Relaxed structures: TaTi3Si3Ge

In TaTi3Si3Ge, one Ti atom in 12 (site 1 of 3) was replaced by V, Zr or Nb. All runs used one cell of 32 atoms, in which the atoms and the lattice relaxed.

TaTi3Si3Ge (Pmm2), relaxed in r2SCAN:
{"group": "Pmm2", "cell": {"a": 3.586, "b": 4.494, "c": 7.518}, "sites": [["Ge", "1d", 0.5, 0.5, 0.2492], ["Si", "1a", 0, 0, 0.2466], ["Si", "1a", 0, 0, 0.7542], ["Si", "1d", 0.5, 0.5, 0.7504], ["Ta", "1c", 0.5, 0, 0.5011], ["Ti", "1b", 0, 0.5, 0.5068], ["Ti", "1b", 0, 0.5, 0.993], ["Ti", "1c", 0.5, 0, 0.9988]]}

TaTi3Si3Ge (Pmm2), relaxed in PBE:
{"group": "Pmm2", "cell": {"a": 3.6, "b": 4.531, "c": 7.549}, "sites": [["Ge", "1d", 0.5, 0.5, 0.2492], ["Si", "1a", 0, 0, 0.2461], ["Si", "1a", 0, 0, 0.7546], ["Si", "1d", 0.5, 0.5, 0.7503], ["Ta", "1c", 0.5, 0, 0.5012], ["Ti", "1b", 0, 0.5, 0.5074], ["Ti", "1b", 0, 0.5, 0.9923], ["Ti", "1c", 0.5, 0, 0.9988]]}

V substituting for Ti (site 1 of 3) in TaTi3Si3Ge (Pmm2), 1 in 12, relaxed in r2SCAN:
{"group": "Fmm2", "cell": {"a": 8.987, "b": 14.271, "c": 15.02}, "sites": [["Ge", "8c", 0, 0.1216, 0.3998], ["Ge", "8c", 0, 0.1249, 0.9003], ["Si", "8b", 0.25, 0.25, 0.1491], ["Si", "8b", 0.25, 0.25, 0.4015], ["Si", "8c", 0, 0.1236, 0.1507], ["Si", "8c", 0, 0.1263, 0.6508], ["Si", "8d", 0.2415, 0, 0.148], ["Si", "8d", 0.2499, 0, 0.4028], ["Ta", "16e", 0.2472, 0.1235, 0.2755], ["Ti", "4a", 0, 0, 0.0281], ["Ti", "4a", 0, 0, 0.5318], ["Ti", "4a", 0, 0, 0.7706], ["Ti", "8c", 0, 0.2494, 0.2724], ["Ti", "8c", 0, 0.2497, 0.0287], ["Ti", "16e", 0.2493, 0.1251, 0.5255], ["V", "4a", 0, 0, 0.2694]]}

V substituting for Ti (site 1 of 3) in TaTi3Si3Ge (Pmm2), 1 in 12, relaxed in PBE:
{"group": "Fmm2", "cell": {"a": 9.053, "b": 14.321, "c": 15.095}, "sites": [["Ge", "8c", 0, 0.1213, 0.3994], ["Ge", "8c", 0, 0.1248, 0.9007], ["Si", "8b", 0.25, 0.25, 0.149], ["Si", "8b", 0.25, 0.25, 0.4017], ["Si", "8c", 0, 0.1242, 0.1509], ["Si", "8c", 0, 0.1261, 0.6506], ["Si", "8d", 0.2458, 0, 0.1478], ["Si", "8d", 0.2466, 0, 0.9032], ["Ta", "16e", 0.2469, 0.1235, 0.2756], ["Ti", "4a", 0, 0, 0.0294], ["Ti", "4a", 0, 0, 0.5317], ["Ti", "4a", 0, 0, 0.7704], ["Ti", "8c", 0, 0.2497, 0.2722], ["Ti", "8c", 0, 0.2498, 0.0289], ["Ti", "16e", 0.2491, 0.1252, 0.5254], ["V", "4a", 0, 0, 0.2681]]}

Nb substituting for Ti (site 1 of 3) in TaTi3Si3Ge (Pmm2), 1 in 12, relaxed in r2SCAN:
{"group": "Fmm2", "cell": {"a": 9.055, "b": 14.332, "c": 15.03}, "sites": [["Ge", "8c", 0, 0.1244, 0.9016], ["Ge", "8c", 0, 0.1259, 0.4014], ["Nb", "4a", 0, 0, 0.2695], ["Si", "8b", 0.25, 0.25, 0.1483], ["Si", "8b", 0.25, 0.25, 0.4021], ["Si", "8c", 0, 0.1248, 0.6499], ["Si", "8c", 0, 0.128, 0.1487], ["Si", "8d", 0.2397, 0, 0.648], ["Si", "8d", 0.2471, 0, 0.9026], ["Ta", "16e", 0.2491, 0.125, 0.7754], ["Ti", "4a", 0, 0, 0.0317], ["Ti", "4a", 0, 0, 0.5282], ["Ti", "4a", 0, 0, 0.7721], ["Ti", "8c", 0, 0.2494, 0.5287], ["Ti", "8c", 0, 0.2497, 0.7722], ["Ti", "16e", 0.2497, 0.1251, 0.0255]]}

Nb substituting for Ti (site 1 of 3) in TaTi3Si3Ge (Pmm2), 1 in 12, relaxed in PBE:
{"group": "Fmm2", "cell": {"a": 9.115, "b": 14.386, "c": 15.104}, "sites": [["Ge", "8c", 0, 0.1244, 0.9014], ["Ge", "8c", 0, 0.1256, 0.4015], ["Nb", "4a", 0, 0, 0.2692], ["Si", "8b", 0.25, 0.25, 0.1482], ["Si", "8b", 0.25, 0.25, 0.4025], ["Si", "8c", 0, 0.1251, 0.6501], ["Si", "8c", 0, 0.1277, 0.1485], ["Si", "8d", 0.2434, 0, 0.6479], ["Si", "8d", 0.2481, 0, 0.9028], ["Ta", "16e", 0.249, 0.1251, 0.7755], ["Ti", "4a", 0, 0, 0.0316], ["Ti", "4a", 0, 0, 0.5291], ["Ti", "4a", 0, 0, 0.7714], ["Ti", "8c", 0, 0.2495, 0.5289], ["Ti", "8c", 0, 0.2499, 0.2719], ["Ti", "16e", 0.2497, 0.1251, 0.0254]]}
